Relaxed structures: YZn2AlGa

The Al and Ga atoms of YZn2AlGa were arranged in different patterns on the sites that they share. All patterns used one cell of 20 atoms with 8 of these sites, and the atoms and the lattice relaxed.

YZn2AlGa (Pma2), relaxed in r2SCAN (VASP):
{"group": "Pma2", "cell": {"a": 5.784, "b": 10.815, "c": 5.776}, "sites": [["Al", "2b", 0, 0.5, 0.9986], ["Al", "2c", 0.25, 0.8653, 0.7499], ["Ga", "2b", 0, 0.5, 0.5005], ["Ga", "2c", 0.25, 0.1395, 0.2509], ["Y", "2c", 0.25, 0.2482, 0.7496], ["Y", "2c", 0.25, 0.7519, 0.2506], ["Zn", "2a", 0, 0, 0.0059], ["Zn", "2a", 0, 0, 0.4949], ["Zn", "2c", 0.25, 0.3603, 0.2497], ["Zn", "2c", 0.25, 0.6422, 0.7495]]}

YZn2AlGa (Pma2), relaxed in PBEsol (VASP):
{"group": "Pma2", "cell": {"a": 5.745, "b": 10.75, "c": 5.739}, "sites": [["Al", "2b", 0, 0.5, 0.9985], ["Al", "2c", 0.25, 0.8655, 0.7499], ["Ga", "2b", 0, 0.5, 0.5008], ["Ga", "2c", 0.25, 0.1399, 0.2507], ["Y", "2c", 0.25, 0.2484, 0.7494], ["Y", "2c", 0.25, 0.7517, 0.2507], ["Zn", "2a", 0, 0, 0.0066], ["Zn", "2a", 0, 0, 0.4938], ["Zn", "2c", 0.25, 0.3602, 0.2503], ["Zn", "2c", 0.25, 0.6426, 0.7493]]}

YZn2AlGa (P2221), relaxed in PBEsol (VASP):
{"group": "P222_1", "cell": {"a": 5.74, "b": 10.766, "c": 5.731}, "sites": [["Al", "2b", 0.2485, 0.5, 0.5], ["Al", "2c", 0, 0.1345, 0.75], ["Ga", "2b", 0.2489, 0.5, 0], ["Ga", "2d", 0.5, 0.1401, 0.25], ["Y", "2c", 0, 0.2484, 0.25], ["Y", "2d", 0.5, 0.2483, 0.75], ["Zn", "2a", 0.2563, 0, 0.5], ["Zn", "2a", 0.2564, 0, 0], ["Zn", "2c", 0, 0.3571, 0.75], ["Zn", "2d", 0.5, 0.3601, 0.25]]}

YZn2AlGa (Pmm2), relaxed in r2SCAN (VASP):
{"group": "Pmm2", "cell": {"a": 4.075, "b": 4.08, "c": 10.849}, "sites": [["Al", "1a", 0, 0, 0.864], ["Al", "1b", 0, 0.5, 0.4994], ["Ga", "1c", 0.5, 0, 0.4991], ["Ga", "1d", 0.5, 0.5, 0.1387], ["Y", "1a", 0, 0, 0.2457], ["Y", "1d", 0.5, 0.5, 0.7494], ["Zn", "1a", 0, 0, 0.6411], ["Zn", "1b", 0, 0.5, 0.0017], ["Zn", "1c", 0.5, 0, 0.0022], ["Zn", "1d", 0.5, 0.5, 0.3587]]}

YZn2AlGa (Pmm2), relaxed in PBEsol (VASP):
{"group": "Pmm2", "cell": {"a": 4.048, "b": 4.054, "c": 10.786}, "sites": [["Al", "1a", 0, 0, 0.8638], ["Al", "1b", 0, 0.5, 0.4994], ["Ga", "1c", 0.5, 0, 0.4989], ["Ga", "1d", 0.5, 0.5, 0.1389], ["Y", "1a", 0, 0, 0.2457], ["Y", "1d", 0.5, 0.5, 0.7488], ["Zn", "1a", 0, 0, 0.6413], ["Zn", "1b", 0, 0.5, 0.0022], ["Zn", "1c", 0.5, 0, 0.0028], ["Zn", "1d", 0.5, 0.5, 0.3583]]}

YZn2AlGa (P4/nmm), relaxed in r2SCAN (VASP):
{"group": "P4/nmm", "origin": 2, "cell": {"a": 4.071, "c": 10.85}, "sites": [["Al", "2b", 0.25, 0.75, 0.5], ["Ga", "2c", 0.25, 0.25, 0.8622], ["Y", "2c", 0.25, 0.25, 0.2459], ["Zn", "2a", 0.25, 0.75, 0], ["Zn", "2c", 0.25, 0.25, 0.642]]}

YZn2AlGa (P4/nmm), relaxed in PBEsol (VASP):
{"group": "P4/nmm", "origin": 2, "cell": {"a": 4.046, "c": 10.786}, "sites": [["Al", "2b", 0.25, 0.75, 0.5], ["Ga", "2c", 0.25, 0.25, 0.8624], ["Y", "2c", 0.25, 0.25, 0.2454], ["Zn", "2a", 0.25, 0.75, 0], ["Zn", "2c", 0.25, 0.25, 0.6426]]}
